Tetragonal BaLa2ZnTe5 from first principles

This crystal was modelled from BaLa2ZnS5 (I4/mcm) by replacing S by Te.

Structure relaxed by r2SCAN in our DFT code. Also run on that structure: the hybrid HSE06 (our DFT code). Relaxed separately: PBEsol (our DFT code).

Computing times, on virtual CPUs of a shared Intel Xeon server
Method | k-points | One run
r2SCAN (our DFT code) | 4×4×4 | 3 min on 2 CPUs
PBEsol (our DFT code) | 4×4×4 | 73 s on 2 CPUs
r2SCAN+D4 (our DFT code) | 4×4×4 | 89 s on 2 CPUs
HSE06 (our DFT code) | 2×2×2 | 2.1 min on 2 CPUs
B3LYP (VASP) | 2×2×2 | not given
One run is the wall time to compute the 18-atom cell from scratch, at fixed geometry with those k-points, plus any analysis of its bands, orbitals and charges, which differs between methods.

Spin-orbit coupling is left out of the properties listed below, though the crystal holds Te.

Band gap (eV): r2SCAN gives 0.60, HSE06 gives 0.81, PBEsol gives 0.08
Formation energy (eV/atom): r2SCAN gives −1.602, PBEsol gives −1.346
Volume per atom (Å³): r2SCAN gives 33.60, PBEsol gives 31.80
Bulk modulus (GPa): PBEsol gives 42
Harmonic-mean electron mass (m_e): r2SCAN gives 0.416
Harmonic-mean hole mass (m_e): r2SCAN gives 0.45

In r2SCAN the gap is direct; the valence edge is mainly Te p; the conduction edge is mainly La d. The hybrid B3LYP in the program VASP disagrees on the band gap, giving 1.32 eV. PBEsol in the program GPAW has no result, as it didn't converge within the allowed steps.

At 0 K, r2SCAN finds no imaginary vibration at the zone centre.

data_BaLa2ZnTe5
_symmetry_space_group_name_H-M 'I4/mcm'
_symmetry_Int_Tables_number 140
_cell_length_a 8.859
_cell_length_b 8.859
_cell_length_c 15.409
_cell_angle_alpha 90
_cell_angle_beta 90
_cell_angle_gamma 90
loop_
_atom_site_label
_atom_site_fract_x
_atom_site_fract_y
_atom_site_fract_z
Te1 0 0 0
Te2 0.1534 0.3466 0.1371
Zn1 0 0.5 0.25
Ba1 0 0 0.25
La1 0.3441 0.1559 0

La has 8 Te at 3.19 to 3.46 Å; Zn has 4 Te at 2.59 Å.